Relaxed structures from a DFT study of C on O's site in BaTiO3 (R3m)

They can include metastable forms and reference structures, such as a clean host or a free molecule. Learned potentials proposed many of the starting structures, and made any amorphous part.

A periodic cell (Ba26CO77Ti26, atomic moments summing to 1.1 μB), relaxed in r2SCAN:
130
Lattice="-2.8399 11.4772 -4.6628 -8.5196 -1.6396 -9.3255 -5.6797 6.5584 9.3255" pbc="T T T"
O -9.917 4.116 -11.56
O -9.961 9.022 -11.556
Ti -11.36 9.839 -10.575
O -8.501 3.246 -9.259
Ba -8.522 8.196 -9.319
O -9.968 5.744 -9.217
O -11.36 8.169 -9.223
O -12.806 10.68 -9.232
O -9.917 10.673 -9.226
O -7.123 10.67 -9.225
O -14.219 13.099 -9.216
Ti -8.497 1.622 -8.288
Ti -11.365 6.558 -8.239
Ti -8.516 11.473 -8.239
Ba -8.512 4.947 -6.985
Ba -11.362 9.838 -6.991
Ba -5.687 9.831 -6.987
O -8.501 -0.048 -6.914
C -9.922 2.447 -6.91
O -7.049 2.466 -6.915
O -11.381 4.903 -6.886
O -5.683 4.897 -6.897
O -12.807 7.395 -6.892
O -9.918 7.395 -6.892
O -7.125 7.392 -6.894
O -8.521 9.815 -6.896
O -12.755 12.312 -6.894
O -9.962 12.312 -6.895
Ti -5.688 3.276 -5.913
Ti -8.523 8.201 -5.906
Ti -11.36 13.117 -5.903
Ti -11.475 3.343 -5.831
Ba -5.684 6.554 -4.655
Ba -14.2 11.48 -4.664
Ba -8.522 11.48 -4.658
Ba -17.033 16.381 -4.659
Ba -8.505 1.633 -4.626
O -5.68 1.614 -4.564
O -9.933 4.124 -4.555
O -7.133 4.109 -4.569
O -4.235 4.117 -4.562
O -8.521 6.536 -4.567
Ba -11.365 6.577 -4.649
O -12.755 9.039 -4.568
O -9.961 9.036 -4.568
O -7.079 9.032 -4.565
O -4.288 9.027 -4.56
O -11.358 11.456 -4.565
O -5.681 11.451 -4.565
O -15.595 13.945 -4.562
O -12.798 13.942 -4.56
O -9.913 13.952 -4.562
Ti -8.535 4.921 -3.576
Ti -2.842 4.923 -3.582
Ti -11.359 9.84 -3.579
Ti -5.68 9.831 -3.578
Ti -14.199 14.752 -3.574
Ba -11.362 3.28 -2.31
Ba -5.685 3.284 -2.329
Ba -14.199 8.203 -2.347
O -11.352 8.178 -2.252
Ba -8.52 8.195 -2.329
Ba -2.841 8.199 -2.327
Ba -11.359 13.12 -2.328
Ba -5.701 13.093 -2.323
O -4.238 0.835 -2.232
O -8.519 3.252 -2.232
O -2.842 3.253 -2.235
O -9.95 5.746 -2.24
O -12.759 5.752 -2.241
O -7.075 5.755 -2.235
O -4.284 5.755 -2.232
O -5.682 8.176 -2.232
O -12.803 10.676 -2.239
O -9.918 10.673 -2.235
O -7.125 10.672 -2.232
O -4.24 10.669 -2.232
O -14.2 13.09 -2.23
O -8.523 13.092 -2.231
O -12.756 15.588 -2.23
Ti -2.845 1.643 -1.245
Ti -11.373 6.565 -1.247
Ti -5.686 6.561 -1.248
Ti -14.199 11.475 -1.248
Ti -8.524 11.473 -1.246
Ba -8.521 4.92 0
Ba -2.861 4.932 -0.013
Ba -11.349 9.839 -0.002
Ba -5.68 9.84 0.006
Ba -8.539 14.751 0.017
O -4.275 2.479 0.104
O -1.382 2.458 0.065
O -11.346 4.874 0.093
O -5.682 4.896 0.099
O -12.714 7.343 0.059
O -9.897 7.395 0.091
O -7.118 7.397 0.099
O -4.24 7.395 0.099
O -8.519 9.82 0.095
O -12.758 12.31 0.1
O -9.965 12.311 0.099
O -7.079 12.312 0.098
O -11.363 14.73 0.098
Ti -5.683 3.284 1.087
Ti -8.525 8.205 1.083
Ti -11.362 13.113 1.087
Ti -5.686 13.123 1.084
Ba -11.35 6.551 2.331
Ba -5.706 6.577 2.333
Ba -8.521 11.48 2.335
O -7.123 4.115 2.433
O -4.257 4.124 2.439
O -8.521 6.534 2.43
O -9.956 9.036 2.428
O -7.077 9.04 2.431
O -5.681 11.456 2.428
O -9.92 13.949 2.432
O -7.13 13.95 2.433
O -8.531 16.371 2.438
Ti -8.523 4.917 3.415
Ti -5.682 9.845 3.415
Ti -8.522 14.755 3.419
Ba -8.527 8.203 4.663
O -7.087 5.755 4.766
O -4.302 5.757 4.803
O -5.69 8.175 4.762
O -7.124 10.677 4.759
O -8.524 13.095 4.761
Ti -5.717 6.577 5.771
O -7.124 7.386 7.088

A periodic cell (Ba26CO77Ti26, charge +2), relaxed in r2SCAN:
130
Lattice="-2.8399 11.4772 -4.6628 -8.5196 -1.6396 -9.3255 -5.6797 6.5584 9.3255" pbc="T T T"
Ba -11.348 9.807 -13.959
O -9.937 4.111 -11.553
O -9.971 9.038 -11.554
Ti -11.371 9.868 -10.58
Ba -8.529 8.193 -9.32
O -8.466 3.237 -9.216
O -9.975 5.748 -9.218
O -11.365 8.175 -9.22
O -12.805 10.68 -9.225
O -9.942 10.672 -9.238
O -7.143 10.661 -9.227
O -14.192 13.095 -9.248
Ti -8.557 11.457 -8.264
Ti -11.366 6.593 -8.246
O -10.184 1.633 -8.081
Ti -8.187 1.761 -8.106
C -9.944 2.338 -7.041
Ba -8.504 4.972 -6.955
Ba -11.373 9.842 -6.982
Ba -5.693 9.812 -6.983
O -8.499 -0.004 -6.913
O -6.965 2.477 -6.891
O -11.341 4.814 -6.898
O -5.661 4.898 -6.869
O -12.8 7.376 -6.876
O -9.932 7.386 -6.894
O -7.135 7.393 -6.89
O -8.541 9.812 -6.9
O -12.768 12.315 -6.896
O -9.978 12.312 -6.893
Ti -8.545 8.205 -5.908
Ti -11.371 13.117 -5.898
Ti -11.536 3.319 -5.801
Ti -5.573 3.331 -5.838
Ba -11.373 6.564 -4.65
Ba -14.201 11.486 -4.65
O -5.681 1.612 -4.556
Ba -8.491 1.658 -4.605
O -9.923 4.092 -4.586
O -7.131 4.123 -4.557
O -8.536 6.54 -4.569
Ba -5.692 6.573 -4.65
O -9.984 9.029 -4.566
O -4.305 9.049 -4.555
O -7.082 9.066 -4.574
O -11.376 11.446 -4.56
Ba -8.575 11.458 -4.633
O -12.81 13.942 -4.559
O -9.918 13.949 -4.554
O -15.613 13.957 -4.557
O -4.247 4.096 -4.54
O -12.784 9.024 -4.547
O -5.67 11.531 -4.539
Ti -8.546 4.921 -3.584
Ti -2.822 4.95 -3.558
Ti -11.384 9.829 -3.573
Ti -5.695 9.829 -3.568
Ti -14.202 14.757 -3.576
O -4.29 0.804 -2.266
Ba -11.36 3.28 -2.308
Ba -5.722 3.308 -2.32
O -4.331 5.782 -2.256
Ba -14.206 8.213 -2.331
Ba -8.547 8.198 -2.334
Ba -2.852 8.223 -2.324
Ba -11.374 13.119 -2.325
O -8.528 3.253 -2.225
O -12.768 5.74 -2.24
O -9.969 5.741 -2.246
O -7.105 5.774 -2.233
O -11.372 8.168 -2.235
O -5.707 8.202 -2.247
O -7.172 10.644 -2.219
O -12.819 10.674 -2.227
O -9.95 10.662 -2.226
O -4.252 10.681 -2.229
Ba -5.854 12.953 -2.195
O -14.21 13.087 -2.223
O -8.558 13.072 -2.213
O -12.757 15.584 -2.226
O -2.831 3.238 -2.13
Ti -3.025 1.564 -1.268
Ti -11.372 6.55 -1.257
Ti -5.736 6.594 -1.257
Ti -14.204 11.489 -1.239
Ti -8.576 11.451 -1.222
Ba -2.986 5.062 -0.086
Ba -8.532 4.921 0.005
O -12.795 7.316 0.048
Ba -5.694 9.839 0.02
Ba -11.31 9.867 -0.009
Ba -8.559 14.74 0.029
O -4.275 2.446 0.101
O -11.353 4.878 0.099
O -5.705 4.886 0.1
O -9.925 7.403 0.112
O -7.133 7.401 0.094
O -4.264 7.425 0.104
O -8.535 9.82 0.108
O -12.762 12.309 0.115
O -9.977 12.301 0.109
O -7.086 12.314 0.135
O -11.364 14.729 0.106
Ti -5.699 3.282 1.099
Ti -8.532 8.202 1.095
Ti -11.374 13.119 1.097
Ti -5.674 13.123 1.109
Ba -5.72 6.575 2.336
Ba -8.499 11.493 2.342
O -7.125 4.112 2.443
O -4.277 4.102 2.445
Ba -11.304 6.527 2.355
O -8.518 6.531 2.441
O -7.069 9.035 2.438
O -5.675 11.454 2.442
O -9.92 13.957 2.44
O -7.123 13.967 2.434
O -8.534 16.38 2.449
O -9.919 9.048 2.46
Ti -8.527 4.907 3.425
Ti -5.679 9.837 3.423
Ti -8.52 14.765 3.417
Ba -8.511 8.197 4.673
O -4.319 5.743 4.785
O -7.098 5.769 4.807
O -5.701 8.171 4.789
O -7.144 10.673 4.782
O -8.527 13.087 4.769
Ti -5.725 6.583 5.802
O -7.131 7.437 7.198

A periodic cell (Ba26CO77Ti26, charge +4), relaxed in r2SCAN:
130
Lattice="-2.8399 11.4772 -4.6628 -8.5196 -1.6396 -9.3255 -5.6797 6.5584 9.3255" pbc="T T T"
O -9.922 4.116 -11.536
O -9.947 9.074 -11.54
Ti -11.329 9.876 -10.563
Ba -8.487 8.249 -9.308
O -9.969 5.788 -9.186
O -11.352 8.202 -9.215
O -12.784 10.708 -9.201
O -9.852 10.665 -9.186
O -7.078 10.697 -9.194
O -8.481 3.241 -9.148
Ti -8.505 1.535 -8.357
Ti -11.309 6.654 -8.19
Ti -8.436 11.471 -8.209
Ba -8.391 5.238 -7.031
Ba -5.64 9.862 -6.951
O -8.468 0.055 -6.881
O -11.443 4.889 -6.883
O -5.716 4.866 -6.859
O -12.792 7.414 -6.883
O -9.918 7.445 -6.884
O -7.084 7.484 -6.862
Ba -11.343 9.86 -6.942
O -8.484 9.865 -6.87
O -12.735 12.345 -6.848
O -9.919 12.339 -6.798
O -8.701 2.644 -6.623
C -9.784 3.042 -6.074
Ti -8.469 8.306 -5.854
Ti -11.327 13.142 -5.822
Ti -5.458 3.449 -5.633
O -9.734 3.792 -4.996
O -5.68 1.642 -4.574
O -4.195 4.14 -4.555
O -8.511 6.479 -4.554
Ba -11.332 6.62 -4.638
Ba -5.611 6.655 -4.614
Ba -14.143 11.516 -4.633
Ba -8.496 11.512 -4.616
O -15.564 13.972 -4.56
O -9.923 13.984 -4.551
Ba -16.999 16.376 -4.641
O -7.035 4.088 -4.546
O -12.712 9.052 -4.543
O -9.921 9.059 -4.549
O -7.069 9.056 -4.542
O -4.266 9.067 -4.532
O -11.335 11.484 -4.522
O -5.658 11.481 -4.543
O -12.767 13.979 -4.532
Ba -8.369 1.453 -4.336
Ti -5.644 9.893 -3.554
Ti -14.149 14.796 -3.564
Ti -2.664 5.036 -3.46
Ti -11.312 9.867 -3.546
Ti -8.275 5.002 -3.418
Ba -11.329 3.287 -2.289
O -9.946 5.706 -2.308
O -7.073 5.749 -2.272
Ba -14.141 8.242 -2.335
Ba -8.476 8.24 -2.301
Ba -2.781 8.264 -2.3
Ba -11.327 13.149 -2.291
Ba -5.694 13.116 -2.269
O -4.206 0.86 -2.233
O -8.511 3.282 -2.247
Ba -5.621 3.303 -2.249
O -2.814 3.271 -2.201
O -12.732 5.791 -2.186
O -4.261 5.78 -2.196
O -11.314 8.181 -2.222
O -5.656 8.194 -2.207
O -12.792 10.689 -2.197
O -9.902 10.687 -2.203
O -7.095 10.709 -2.209
O -4.21 10.73 -2.219
O -14.181 13.097 -2.2
O -8.512 13.108 -2.21
O -12.742 15.621 -2.208
Ti -11.291 6.559 -1.27
Ti -2.862 1.68 -1.227
Ti -14.092 11.548 -1.182
Ti -8.492 11.51 -1.224
Ti -5.536 6.67 -1.145
Ba -8.491 4.954 0.03
Ba -2.818 4.986 0.031
Ba -11.293 9.886 0.023
Ba -5.667 9.891 0.034
O -4.263 2.492 0.104
O -1.426 2.5 0.141
O -11.32 4.903 0.111
O -5.674 4.914 0.109
O -12.72 7.427 0.15
O -9.887 7.395 0.089
O -7.121 7.421 0.109
O -4.254 7.415 0.089
O -8.517 9.838 0.13
O -12.741 12.343 0.081
O -9.946 12.342 0.135
O -7.068 12.332 0.125
O -11.331 14.755 0.125
Ba -8.557 14.756 0.065
O -5.724 14.758 0.097
Ti -5.687 3.31 1.087
Ti -8.52 8.228 1.087
Ti -11.277 13.185 1.129
Ti -5.673 13.156 1.104
Ba -5.759 6.659 2.336
O -7.106 4.144 2.448
O -4.306 4.093 2.397
Ba -11.288 6.547 2.369
Ba -8.469 11.511 2.362
O -9.908 13.949 2.447
O -8.512 6.559 2.458
O -10.08 9.035 2.452
O -7.081 9.075 2.47
O -5.66 11.479 2.457
O -7.105 13.97 2.454
O -8.505 16.377 2.466
Ti -8.482 4.946 3.431
Ti -5.658 9.887 3.431
Ti -3.244 5.032 3.501
Ti -8.46 14.795 3.451
Ba -8.48 8.232 4.685
O -7.049 5.792 4.797
O -5.661 8.196 4.798
O -7.086 10.71 4.803
O -8.486 13.116 4.805
O -4.26 5.805 4.86
Ti -5.749 6.654 5.836
O -7.079 7.419 7.117

A periodic cell (Ba26CO77Ti26, charge -1, atomic moments summing to 0.6 μB), relaxed in r2SCAN:
130
Lattice="-2.8399 11.4772 -4.6628 -8.5196 -1.6396 -9.3255 -5.6797 6.5584 9.3255" pbc="T T T"
O -9.916 4.106 -11.57
O -9.965 9.025 -11.569
Ti -11.357 9.833 -10.578
O -8.515 3.245 -9.257
Ba -8.522 8.19 -9.331
O -14.2 13.089 -9.25
O -9.958 5.741 -9.235
O -11.356 8.166 -9.235
O -12.797 10.67 -9.241
O -9.914 10.67 -9.238
O -7.125 10.659 -9.237
Ti -8.569 1.648 -8.216
Ti -11.354 6.539 -8.246
Ti -8.503 11.473 -8.241
Ba -8.5 4.924 -6.978
Ba -11.353 9.834 -7.002
Ba -5.683 9.827 -6.999
O -8.511 -0.038 -6.924
C -9.928 2.435 -6.946
O -7 2.451 -6.933
O -11.358 4.886 -6.923
O -5.668 4.893 -6.907
O -12.794 7.383 -6.902
O -9.911 7.384 -6.904
O -7.118 7.389 -6.904
O -8.518 9.803 -6.908
O -12.752 12.308 -6.907
O -9.958 12.3 -6.9
Ti -11.383 3.271 -5.898
Ti -5.675 3.268 -5.919
Ti -8.517 8.189 -5.912
Ti -11.346 13.115 -5.902
Ba -11.359 6.547 -4.657
Ba -5.681 6.543 -4.663
Ba -14.189 11.472 -4.671
Ba -8.516 11.478 -4.672
Ba -8.494 1.644 -4.643
O -5.669 1.609 -4.574
O -7.126 4.105 -4.576
O -4.227 4.111 -4.573
O -8.517 6.538 -4.577
O -12.752 9.025 -4.578
O -9.957 9.028 -4.583
O -7.076 9.02 -4.573
O -4.283 9.018 -4.569
O -11.357 11.441 -4.573
O -5.683 11.432 -4.578
O -15.594 13.936 -4.571
O -12.799 13.93 -4.569
O -9.924 13.94 -4.574
O -9.936 4.138 -4.534
Ti -8.55 4.925 -3.567
Ti -2.836 4.912 -3.59
Ti -11.353 9.82 -3.587
Ti -5.678 9.821 -3.587
Ti -14.192 14.743 -3.582
Ba -5.705 13.096 -2.353
O -2.84 3.246 -2.26
Ba -11.357 3.282 -2.33
Ba -5.68 3.271 -2.336
O -12.761 5.739 -2.262
Ba -14.195 8.191 -2.331
O -11.348 8.174 -2.27
Ba -8.522 8.182 -2.334
Ba -2.836 8.193 -2.335
Ba -11.358 13.108 -2.341
O -4.242 0.819 -2.249
O -8.513 3.243 -2.236
O -9.935 5.743 -2.239
O -7.067 5.753 -2.242
O -4.282 5.752 -2.248
O -5.676 8.172 -2.241
O -12.802 10.661 -2.242
O -9.918 10.656 -2.24
O -7.126 10.655 -2.24
O -4.236 10.667 -2.241
O -14.199 13.081 -2.237
O -8.53 13.069 -2.242
O -12.767 15.581 -2.24
Ti -2.812 1.639 -1.253
Ti -5.683 6.553 -1.254
Ti -14.2 11.461 -1.251
Ti -8.524 11.459 -1.255
Ti -11.404 6.574 -1.234
O -1.388 2.406 -0.005
Ba -14.193 4.914 -0.007
Ba -8.521 4.915 -0.012
Ba -2.859 4.905 -0.019
O -12.698 7.321 0.025
Ba -11.361 9.818 -0.003
Ba -5.672 9.832 -0.002
Ba -8.53 14.749 -0.006
O -4.285 2.468 0.081
O -11.344 4.859 0.083
O -5.688 4.893 0.075
O -9.887 7.393 0.087
O -7.106 7.391 0.093
O -4.231 7.387 0.087
O -8.512 9.814 0.09
O -12.753 12.3 0.094
O -9.96 12.301 0.09
O -7.07 12.307 0.091
O -11.361 14.718 0.089
Ti -5.66 3.292 1.092
Ti -8.517 8.195 1.079
Ti -11.356 13.101 1.079
Ti -5.672 13.112 1.074
Ba -11.357 6.552 2.316
Ba -5.683 6.551 2.327
Ba -8.511 11.472 2.328
O -7.15 4.1 2.411
O -4.335 4.099 2.408
O -8.521 6.526 2.417
O -9.928 9.031 2.423
O -7.063 9.03 2.422
O -5.671 11.448 2.418
O -9.912 13.941 2.423
O -7.118 13.947 2.415
O -8.53 16.361 2.431
Ti -8.52 4.911 3.407
Ti -5.671 9.828 3.409
Ti -8.515 14.747 3.409
O -7.094 5.74 4.741
Ba -8.521 8.192 4.657
O -5.689 8.175 4.746
O -8.513 13.088 4.75
O -4.324 5.75 4.783
O -7.116 10.671 4.75
Ti -5.694 6.556 5.743
O -7.133 7.365 7.057

A periodic cell (Ba26CO77Ti26, charge +1, atomic moments summing to 0.6 μB), relaxed in r2SCAN:
130
Lattice="-2.8399 11.4772 -4.6628 -8.5196 -1.6396 -9.3255 -5.6797 6.5584 9.3255" pbc="T T T"
Ba -11.347 9.818 -13.957
O -9.92 4.107 -11.561
O -9.948 9.006 -11.555
Ti -11.345 9.846 -10.583
O -8.4 3.271 -9.26
Ba -8.52 8.183 -9.323
O -9.965 5.742 -9.224
O -11.355 8.166 -9.216
O -12.806 10.677 -9.225
O -9.929 10.655 -9.23
O -7.136 10.658 -9.23
O -14.22 13.087 -9.219
Ti -8.551 11.454 -8.264
Ti -11.364 6.561 -8.236
Ti -8.214 1.78 -8.129
C -9.982 2.293 -7.121
Ba -8.51 4.952 -6.981
Ba -11.368 9.833 -6.988
Ba -5.68 9.819 -6.985
O -8.432 -0.054 -6.898
O -6.982 2.485 -6.888
O -11.38 4.889 -6.903
O -5.655 4.895 -6.876
O -12.804 7.39 -6.883
O -9.917 7.388 -6.896
O -7.122 7.395 -6.893
O -8.528 9.811 -6.898
O -12.762 12.308 -6.897
O -9.968 12.305 -6.898
Ti -11.436 3.271 -5.901
Ti -8.533 8.201 -5.912
Ti -11.365 13.112 -5.91
Ti -5.579 3.323 -5.85
Ba -8.504 1.637 -4.651
Ba -11.366 6.548 -4.663
Ba -5.685 6.569 -4.655
Ba -14.195 11.479 -4.654
O -5.679 1.606 -4.564
O -9.906 4.073 -4.626
O -7.119 4.119 -4.561
O -8.526 6.53 -4.574
O -9.971 9.023 -4.569
O -4.296 9.046 -4.558
O -7.072 9.059 -4.569
O -11.364 11.44 -4.57
Ba -8.564 11.456 -4.635
O -12.802 13.937 -4.568
O -9.921 13.948 -4.562
O -15.607 13.952 -4.562
O -4.244 4.093 -4.546
O -12.774 9.018 -4.55
O -5.673 11.522 -4.54
Ti -8.535 4.91 -3.595
Ti -2.82 4.941 -3.555
Ti -11.374 9.825 -3.578
Ti -5.683 9.832 -3.565
Ti -14.196 14.748 -3.577
O -4.278 0.806 -2.266
Ba -11.355 3.275 -2.33
Ba -5.716 3.299 -2.327
O -9.963 5.729 -2.261
O -4.316 5.773 -2.254
Ba -14.203 8.203 -2.331
Ba -8.536 8.191 -2.336
Ba -2.839 8.212 -2.319
Ba -11.361 13.116 -2.331
O -8.525 3.248 -2.241
O -12.759 5.737 -2.246
O -7.093 5.765 -2.238
O -11.361 8.163 -2.241
O -5.698 8.192 -2.249
O -7.151 10.644 -2.219
O -12.795 10.676 -2.249
O -9.929 10.661 -2.231
O -4.24 10.668 -2.235
Ba -5.799 12.986 -2.206
O -14.191 13.082 -2.234
O -8.541 13.073 -2.219
O -12.746 15.582 -2.232
O -2.836 3.244 -2.143
Ti -3.011 1.573 -1.264
Ti -11.371 6.548 -1.258
Ti -5.716 6.583 -1.257
Ti -14.182 11.473 -1.244
Ti -8.547 11.457 -1.226
Ba -2.938 5.035 -0.06
Ba -8.528 4.916 -0.002
O -12.788 7.313 0.036
Ba -5.677 9.836 0.018
Ba -11.291 9.863 -0.016
Ba -8.535 14.748 0.019
O -4.289 2.44 0.091
O -11.347 4.873 0.093
O -5.697 4.884 0.091
O -9.913 7.395 0.104
O -7.124 7.393 0.091
O -4.261 7.418 0.093
O -8.52 9.812 0.105
O -12.744 12.319 0.103
O -9.964 12.301 0.106
O -7.088 12.303 0.131
O -11.351 14.731 0.103
O -1.608 3.15 1.072
Ti -5.69 3.281 1.09
Ti -8.517 8.195 1.091
Ti -11.358 13.121 1.093
Ti -5.673 13.121 1.105
Ba -11.304 6.525 2.343
Ba -5.699 6.565 2.338
Ba -8.496 11.489 2.342
O -7.12 4.109 2.436
O -4.283 4.107 2.425
O -8.511 6.529 2.436
O -7.071 9.029 2.435
O -5.679 11.45 2.448
O -9.914 13.956 2.438
O -7.125 13.957 2.445
O -8.527 16.378 2.446
O -9.923 9.04 2.452
Ti -8.515 4.908 3.422
Ti -5.676 9.831 3.423
Ti -8.514 14.764 3.418
Ba -8.504 8.19 4.675
O -4.321 5.748 4.774
O -7.098 5.765 4.799
O -5.697 8.175 4.783
O -7.141 10.668 4.782
O -8.525 13.083 4.773
Ti -5.685 6.56 5.773
O -7.13 7.45 7.215

A periodic cell (Ba26CO77Ti26, charge +3, atomic moments summing to 0.7 μB), relaxed in r2SCAN:
130
Lattice="-2.8399 11.4772 -4.6628 -8.5196 -1.6396 -9.3255 -5.6797 6.5584 9.3255" pbc="T T T"
Ba -11.337 9.78 -13.955
O -9.942 4.107 -11.555
O -9.973 9.054 -11.547
Ti -11.362 9.853 -10.57
Ba -8.522 8.197 -9.318
O -14.177 13.106 -9.252
O -8.49 3.175 -9.184
O -9.975 5.75 -9.215
O -11.361 8.191 -9.225
O -12.805 10.687 -9.22
O -9.942 10.681 -9.241
O -7.135 10.664 -9.219
Ti -8.554 11.458 -8.26
Ti -11.361 6.601 -8.243
Ti -8.111 1.686 -8.102
O -10.199 1.655 -8.039
C -10.041 2.344 -7.043
Ba -8.505 4.975 -6.958
Ba -11.367 9.845 -6.975
Ba -5.697 9.799 -6.979
O -8.516 0.027 -6.939
O -7.005 2.455 -6.889
O -11.337 4.817 -6.882
O -5.665 4.886 -6.867
O -12.797 7.383 -6.872
O -9.93 7.389 -6.895
O -7.135 7.384 -6.892
O -8.537 9.807 -6.898
O -12.758 12.318 -6.887
O -9.97 12.309 -6.888
Ti -8.544 8.205 -5.91
Ti -11.36 13.119 -5.891
Ti -5.541 3.346 -5.808
Ti -11.58 3.368 -5.712
Ba -5.683 6.572 -4.651
Ba -8.494 1.648 -4.571
O -5.681 1.609 -4.553
O -9.928 4.091 -4.575
O -7.13 4.111 -4.56
O -8.529 6.533 -4.567
Ba -11.369 6.582 -4.645
O -9.976 9.028 -4.563
O -4.297 9.044 -4.553
O -7.073 9.063 -4.573
O -11.37 11.445 -4.55
Ba -14.189 11.489 -4.648
Ba -8.574 11.454 -4.628
O -4.25 4.09 -4.547
O -12.779 9.027 -4.541
O -5.649 11.529 -4.544
O -12.799 13.943 -4.55
O -9.897 13.946 -4.545
O -15.601 13.955 -4.545
Ti -8.533 4.919 -3.588
Ti -11.374 9.833 -3.572
Ti -5.693 9.816 -3.569
Ti -14.185 14.758 -3.576
Ti -2.792 4.966 -3.545
O -4.283 0.804 -2.255
Ba -11.358 3.275 -2.288
Ba -5.716 3.307 -2.312
O -4.327 5.78 -2.254
Ba -14.188 8.224 -2.329
Ba -8.538 8.199 -2.332
Ba -2.847 8.225 -2.323
Ba -11.365 13.12 -2.319
O -8.519 3.251 -2.217
O -12.756 5.737 -2.226
O -9.957 5.736 -2.243
O -7.096 5.771 -2.233
O -11.36 8.161 -2.227
O -5.699 8.206 -2.249
O -7.169 10.636 -2.217
O -12.822 10.668 -2.211
O -9.948 10.659 -2.222
O -4.237 10.688 -2.218
Ba -5.862 12.916 -2.183
O -14.208 13.078 -2.212
O -8.55 13.065 -2.206
O -12.746 15.581 -2.219
O -2.809 3.221 -2.122
Ti -3.024 1.561 -1.253
Ti -11.336 6.538 -1.27
Ti -5.734 6.6 -1.26
Ti -8.579 11.446 -1.217
Ti -14.192 11.499 -1.232
Ba -2.989 5.085 -0.098
Ba -8.513 4.914 0.014
Ba -5.693 9.835 0.027
Ba -11.303 9.873 -0.003
Ba -8.561 14.734 0.04
O -4.241 2.445 0.111
O -11.344 4.88 0.108
O -5.691 4.884 0.108
O -12.774 7.32 0.055
O -9.913 7.395 0.113
O -7.124 7.398 0.093
O -4.255 7.433 0.107
O -8.529 9.815 0.114
O -12.769 12.295 0.116
O -9.975 12.293 0.114
O -7.077 12.316 0.141
O -11.362 14.72 0.112
Ti -5.683 3.285 1.109
Ti -8.524 8.197 1.092
Ti -11.373 13.117 1.099
Ti -5.669 13.117 1.118
Ba -5.72 6.584 2.342
Ba -8.491 11.493 2.344
Ba -11.272 6.512 2.373
O -8.507 6.526 2.447
O -7.067 9.04 2.446
O -5.668 11.458 2.446
O -9.915 13.948 2.443
O -7.113 13.966 2.436
O -7.11 4.111 2.45
O -4.256 4.101 2.463
O -9.937 9.041 2.457
O -8.527 16.372 2.453
Ti -8.513 4.905 3.428
Ti -5.673 9.845 3.423
Ti -8.514 14.761 3.413
Ba -8.512 8.202 4.672
O -7.088 5.77 4.819
O -4.308 5.75 4.783
O -5.697 8.168 4.802
O -7.142 10.672 4.789
O -8.519 13.08 4.774
Ti -5.775 6.619 5.85
O -7.101 7.417 7.181
